Computed properties of RbLi2Bi (R-3m)

RbLi2Bi was built from RbLi2Sb (R-3m) by replacing Sb by Bi.

VASP relaxed the cell in PBEsol, with PBE PAW potentials (Li_sv, Rb_sv, Bi_d), a 520 eV cutoff, Gaussian smearing of 0.02 eV. That geometry also served for the hybrid HSE06 (VASP).

Computing times, on virtual CPUs of a shared AMD EPYC server
Method | k-points | One run
PBEsol (VASP) | 7×7×7 | 54 s on 1 CPU
r2SCAN (VASP) | 7×7×7 | 3.9 min on 1 CPU
MN15-L (VASP) | 7×7×7 | 22 min on 1 CPU
sX-LDA (VASP) | 4×4×4 | 4 min on 6 CPUs
HSE06 (VASP) | 4×4×4 | 2.6 min on 6 CPUs
One run is the wall time to compute the 4-atom cell from scratch, at fixed geometry with those k-points, plus any analysis of its bands, orbitals and charges, which differs between methods. Semilocal runs correct the energies, forces and stresses of HSE06 (VASP) for a coarse k-mesh, and a single run's time leaves them out.

Spin-orbit coupling is left out of the properties listed below, though the crystal holds Bi. For the thermal conductivity, force constants were fitted to randomly displaced supercells, with k-meshes of their own, for the phonons' Boltzmann equation with three-phonon, four-phonon and isotope scattering. The crystal is perfect, ordered and at its 0 K volume, and conduction and scattering by electrons are left out. With PBEsol, half of about 90 measured crystals came within a fifth and nine in ten within a factor of 1.7, not counting the softest and most anharmonic, for which no value is given. Heat that tunnels between modes is added, by Wigner's formula. A random alloy can conduct several times less than an ordered one, and tens of times less if its masses differ widely. A learned potential lacks long-range dipole forces, and is typically 10 to 25% from DFT. The HSE06 k-mesh is coarse, which can put its gap about 0.05 eV off.

data_RbLi2Bi
_symmetry_space_group_name_H-M 'R-3m'
_symmetry_Int_Tables_number 166
_cell_length_a 4.849
_cell_length_b 4.849
_cell_length_c 18.154
_cell_angle_alpha 90
_cell_angle_beta 90
_cell_angle_gamma 120
loop_
_atom_site_label
_atom_site_fract_x
_atom_site_fract_y
_atom_site_fract_z
Li1 0 0 0.1873
Rb1 0 0 0
Bi1 0 0 0.5

At 0 K, PBEsol finds no imaginary vibration at the zone centre.

Band gap (eV): PBEsol gives 0.13, HSE06 gives 0.67
Formation energy (eV/atom): PBEsol gives −0.492
Volume per atom (Å³): PBEsol gives 30.80
Mean lattice thermal conductivity at 300 K (W/(m K)): PBEsol gives 0.96

The PBEsol gap is so narrow that the bands may be crossed or inverted. In GPAW, PBEsol gives a mean lattice thermal conductivity at 300 K of 0.82 W/(m K). PBEsol+D3(BJ) in the program GPAW disagrees on the volume per atom, giving 28.31 Å³. r2SCAN in the program VASP disagrees on the formation energy, giving −0.617 eV/atom.